Relaxed structures: Hf

The outermost plane of Hf on both faces of a (10-10) film of Hf was replaced by Sc or Zr. The film has 8 atoms in its cell. They relaxed, at the in-plane lattice that an earlier step gave it.

A (10-10) film of Hf, about 11 Å thick, relaxed in PBE (GPAW):
8
Lattice="3.2012 0 0 0 5.0537 0 0 0 22.2415" pbc="T T F"
Hf 1.601 3.79 6.582
Hf 0 1.263 7.464
Hf 0 3.79 9.245
Hf 1.601 1.263 10.21
Hf 1.601 3.79 12.032
Hf 0 1.263 12.996
Hf 0 3.79 14.778
Hf 1.601 1.263 15.659

A (10-10) film of Hf, about 11 Å thick, relaxed in PBEsol (SIESTA):
8
Lattice="3.2012 0 0 0 5.0537 0 0 0 22.2415" pbc="T T F"
Hf 1.601 3.79 6.732
Hf 0 1.263 7.556
Hf 0 3.79 9.308
Hf 1.601 1.263 10.209
Hf 1.601 3.79 12.032
Hf 0 1.263 12.934
Hf 0 3.79 14.685
Hf 1.601 1.263 15.51

A (10-10) film of Hf, about 11 Å thick, with Sc for the outermost Hf, relaxed in PBE (GPAW):
8
Lattice="3.2012 0 0 0 5.0537 0 0 0 22.0311" pbc="T T F"
Sc 1.601 3.79 6.353
Hf 0 1.263 7.436
Hf 0 3.79 9.121
Hf 1.601 1.263 10.116
Hf 1.601 3.79 11.915
Hf 0 1.263 12.91
Hf 0 3.79 14.596
Sc 1.601 1.263 15.678

A (10-10) film of Hf, about 11 Å thick, with Sc for the outermost Hf, relaxed in PBEsol (SIESTA):
8
Lattice="3.2012 0 0 0 5.0537 0 0 0 22.0311" pbc="T T F"
Sc 1.601 3.79 6.48
Hf 0 1.263 7.532
Hf 0 3.79 9.17
Hf 1.601 1.263 10.134
Hf 1.601 3.79 11.897
Hf 0 1.263 12.861
Hf 0 3.79 14.499
Sc 1.601 1.263 15.551

A (10-10) film of Hf, about 11 Å thick, with Zr for the outermost Hf, relaxed in PBE (GPAW):
8
Lattice="3.2012 0 0 0 5.0537 0 0 0 22.0311" pbc="T T F"
Zr 1.601 3.79 6.457
Hf 0 1.263 7.361
Hf 0 3.79 9.168
Hf 1.601 1.263 10.101
Hf 1.601 3.79 11.93
Hf 0 1.263 12.863
Hf 0 3.79 14.67
Zr 1.601 1.263 15.574

A (10-10) film of Hf, about 11 Å thick, with Zr for the outermost Hf, relaxed in PBEsol (SIESTA):
8
Lattice="3.2012 0 0 0 5.0537 0 0 0 22.0311" pbc="T T F"
Zr 1.601 3.79 6.597
Hf 0 1.263 7.451
Hf 0 3.79 9.238
Hf 1.601 1.263 10.097
Hf 1.601 3.79 11.934
Hf 0 1.263 12.793
Hf 0 3.79 14.58
Zr 1.601 1.263 15.434
